Computed properties of Ni4Zn5 (I4/mmm)

This crystal was modelled from Cu4Zn5 (I4/mmm) by replacing Cu by Ni.

Method
We optimised the atoms and lattice with plane-wave r2SCAN in VASP, keeping the symmetry. For comparison we relaxed it with the machine-learned potential PET-OMat-S.

Computing times, on virtual CPUs of a shared Intel Xeon server
Method | k-points | One run
r2SCAN (VASP) | 9×9×9 | not given
r2SCAN (GPAW) | 9×9×9 | 17 min on 8 CPUs
PET-OMat-S | n/a | under 1 s on 1 CPU
PBEsol+DMFT (w2dynamics) | 10×10×10 | not given
One run is the wall time to compute the 9-atom cell from scratch, at fixed geometry with those k-points, plus any analysis of its bands, orbitals and charges, which differs between methods. DMFT's k-points and times are for primitive cells, which can have fewer atoms, and one run covers its bands and all the iterations of its loop.

The properties listed below are for a state with no moment on Ni. The density of states is a broadened average over interpolated bands, and can be 20% or more from the value at the Fermi level itself.

Properties
Method | Formation energy (eV/atom) | Volume per atom (Å³) | Bulk modulus (GPa) | Density of states at E_F (states/eV per atom)
r2SCAN | −0.163 | 11.96 | n/a | 0.46
PET-OMat-S | −0.170 | 12.38 | 131 | n/a

It has no band gap in r2SCAN, and the states at the Fermi level are mainly Ni d. Dynamical mean-field theory (PBEsol+DMFT in w2dynamics; U = 8.5 eV and J = 0.93 eV on Ni d) describes the paramagnet at 600 K. Such results depend on U and J. The paramagnet is a Fermi liquid. It has a mass enhancement of 1.3 and no large unscreened d moment.

Stability
At 0 K, PET-OMat-S finds no imaginary vibration in a supercell of 72 atoms.

Structure
The crystal is tetragonal, I4/mmm (No. 139), with a = 7.716 Å, c = 3.615 Å. Its sites are Ni 8h (0.334, 0.334, 0); Zn 2a (0, 0, 0), 8i (0, 0.323, 0).